Relaxed structures: GdN

Biaxial strain was applied to GdN in the (110) plane. Positive strain is tensile. The atoms and the rest of the lattice relaxed, so that the only stress is the imposed one.

GdN (Fm-3m), -1% biaxial strain in the (110) plane, spin-polarized, relaxed in PBE (VASP):
{"group": "Immm", "cell": {"a": 3.489, "b": 3.545, "c": 4.935}, "sites": [["Gd", "2c", 0, 0, 0.5], ["N", "2a", 0, 0, 0]]}

GdN (Fm-3m), -0.5% biaxial strain in the (110) plane, spin-polarized, relaxed in PBE (VASP):
{"group": "Immm", "cell": {"a": 3.507, "b": 3.534, "c": 4.96}, "sites": [["Gd", "2c", 0, 0, 0.5], ["N", "2a", 0, 0, 0]]}

GdN (Fm-3m), +0.5% biaxial strain in the (110) plane, spin-polarized, relaxed in PBE (VASP):
{"group": "Immm", "cell": {"a": 3.515, "b": 3.542, "c": 5.01}, "sites": [["Gd", "2c", 0, 0, 0.5], ["N", "2a", 0, 0, 0]]}

GdN (Fm-3m), +1% biaxial strain in the (110) plane, spin-polarized, relaxed in PBE (VASP):
{"group": "Immm", "cell": {"a": 3.506, "b": 3.56, "c": 5.034}, "sites": [["Gd", "2c", 0, 0, 0.5], ["N", "2a", 0, 0, 0]]}

GdN (Fm-3m), +1% biaxial strain in the (110) plane, other dimensions held, spin-polarized, relaxed in PBE (VASP):
{"group": "Immm", "cell": {"a": 3.525, "b": 3.56, "c": 5.034}, "sites": [["Gd", "2c", 0, 0, 0.5], ["N", "2a", 0, 0, 0]]}
